Crystal record: In2MnZnF6 (Fm-3m)

The starting structure is a calculated one from the Alexandria database (agm004957130).

How was it computed?
HSE06: hybrid DFT (our DFT code), gave the structure
r2SCAN: meta-GGA DFT (our DFT code), relaxed for itself
PBEsol+SOC: plane-wave DFT (VASP), at the HSE06 geometry

Computing times, on virtual CPUs of a shared AMD EPYC server
Method | k-points | One run
HSE06 (our DFT code) | 3×3×3 | 50 s on 1 CPU
r2SCAN (our DFT code) | 5×5×5 | 41 s on 1 CPU
PBEsol+SOC (VASP) | 5×5×5 | not given
OFR2 (VASP) | 5×5×5 | not given
r2SCAN+rVV10 (our DFT code) | 5×5×5 | 25 s on 1 CPU
MN12-SX (VASP) | 3×3×3 | not given
PBEsol+DMFT (w2dynamics) | 6×6×6 | not given
One run is the wall time to compute the 10-atom cell from scratch, at fixed geometry with those k-points, plus any analysis of its bands, orbitals and charges, which differs between methods. Semilocal runs correct the energies, forces and stresses of HSE06 (our DFT code) for a coarse k-mesh, and a single run's time leaves them out. DMFT's k-points and times are for primitive cells, which can have fewer atoms, and one run covers its bands and all the iterations of its loop.

The formation energy's elemental references include antiferromagnetic fcc Mn. The HSE06 k-mesh is coarse, which can put its gap about 0.05 eV off. Bulk In2MnZnF6 was computed with parallel spins. At its relaxed geometry under PBEsol, the lower of two antiparallel starts ends within 15 meV per magnetic atom, so the true order is left open.

Where are the atoms?
The crystal is cubic (Fm-3m). Its primitive cell in POSCAR format:
In2MnZnF6
1.0
-2.9766 -4.2096 2.9766
2.9766 -4.2096 2.9766
0 0 5.9532
F Mn Zn In
6 1 1 2
Direct
0.7545 0.2455 0.2455
0.2455 0.7545 0.7545
0.2455 0.7545 0.2455
0.7545 0.2455 0.7545
0.2455 0.2455 0.7545
0.7545 0.7545 0.2455
0.5 0.5 0.5
0 0 0
0.25 0.25 0.25
0.75 0.75 0.75

Mn has 6 F at 2.14 Å; Zn has 6 F at 2.07 Å.

What does the calculation predict?
Property | HSE06 | r2SCAN | PBEsol+SOC
Band gap (eV) | 3.76 | 2.49 | 1.69
Formation energy (eV/atom) | −2.250 | −2.336 | n/a
Spin moment per atom (μB) | 0.50 | 0.50 | 0.50
Volume per atom (Å³) | 14.92 | 14.53 | n/a
Harmonic-mean electron mass (m_e) | n/a | 0.432 | n/a

Dynamical mean-field theory (PBEsol+DMFT in w2dynamics; U = 6.8 eV and J = 0.76 eV on Mn d; a static U of 12 eV on F p) describes the paramagnet at 600 K. Such results depend on U and J, and a gap is typically 0.6 eV off. The paramagnet is an insulator, whose states are 0% Mn d just below the gap and 0% just above. It has a gap of about 3.6 eV and unscreened d moments of up to 4.9 μB.

What is known of its stability?
At 0 K, HSE06 finds a vibration that is very soft or unstable.